Crystal record: MoFeIr2B2 (Pmn21)

The starting structure is that of ReCoB (Pnma), with Co replaced by Ir and Re replaced by equal parts of Mo and Fe in one ordered arrangement.

Method
The geometry is from PBEsol (GPAW, 550 eV cutoff) under symmetry constraints. Single-point runs followed with LAK (VASP).

Computing times, on virtual CPUs of a shared server
Method | k-points | One run
PBEsol (GPAW) | 10×5×5 | 4.4 min on 8 CPUs
LAK (VASP) | 10×5×5 | not given
One run is the wall time to compute the 12-atom cell from scratch, at fixed geometry with those k-points, plus any analysis of its bands, orbitals and charges, which differs between methods.

The density of states is a broadened average over interpolated bands, and can be 20% or more from the value at the Fermi level itself. The spins were started parallel, and another order may lie lower.

Structure
The crystal is orthorhombic (Pmn21). Its primitive cell in fractional coordinates:
a, b, c = 3.335, 6.09, 6.658 Å; α, β, γ = 90°, 90°, 90°
B 0.5 0.4812 0.1314
B 0 0.0344 0.862
B 0.5 0.9656 0.362
B 0 0.5188 0.6314
Fe 0.5 0.2335 0.6637
Fe 0 0.7665 0.1637
Mo 0 0.2752 0.341
Mo 0.5 0.7248 0.841
Ir 0 0.9229 0.5589
Ir 0.5 0.6026 0.4429
Ir 0 0.3974 0.9429
Ir 0.5 0.0771 0.0589

Properties
Method | Formation energy (eV/atom) | Spin moment per atom (μB) | Volume per atom (Å³) | Density of states within 0.4 eV of E_F (states/eV per atom)
PBEsol | −0.218 | 0.34 | 11.27 | 0.60
LAK | n/a | 0.36 | n/a | 0.41

It has no band gap in PBEsol, and the states at the Fermi level are mainly Fe d, Ir d and Mo d. The machine-learned potential MACE-MPA-0 has no result, as it relaxes the parent to another structure.